Relaxed structures: GeSiCSn

Films of GeSiCSn with (11-20) faces were cut to different thicknesses. Each has the bulk's composition, and bare surfaces. Indices refer to the conventional cell of the ordered crystal (R3m). The in-plane lattice was held at the bulk's, and all atoms relaxed.

The (11-20) surface of GeSiCSn (R3m), 3.7 Å film, relaxed in PBEsol (GPAW):
8
Lattice="6.4964 0.0012 0 -2.1408 6.0923 0 0 0 14.8626" pbc="T T F"
Ge 1.17 5.84 5.975
C -0.728 3.036 6.813
Sn 5.262 1.048 7.238
Si 0.848 3.785 7.226
Si 1.918 0.739 7.636
Sn 4.192 4.095 7.625
C -1.798 6.083 8.05
Ge 2.24 2.794 8.888

The (11-20) surface of GeSiCSn (R3m), 5.6 Å film, relaxed in PBEsol (GPAW):
12
Lattice="6.4964 0.0012 0 -2.1408 6.0923 0 0 0 16.7251" pbc="T T F"
Ge 2.954 0.149 6.002
C -0.736 2.977 6.681
Sn 5.482 0.872 6.755
Si 0.759 3.936 6.76
Si 2.099 0.404 8.363
Ge 2.196 2.838 8.363
Sn 4.604 3.808 8.363
C -1.88 6.025 8.363
Sn 5.482 0.872 9.97
C -0.736 2.977 10.045
Si 0.759 3.936 9.965
Ge 2.954 0.149 10.723
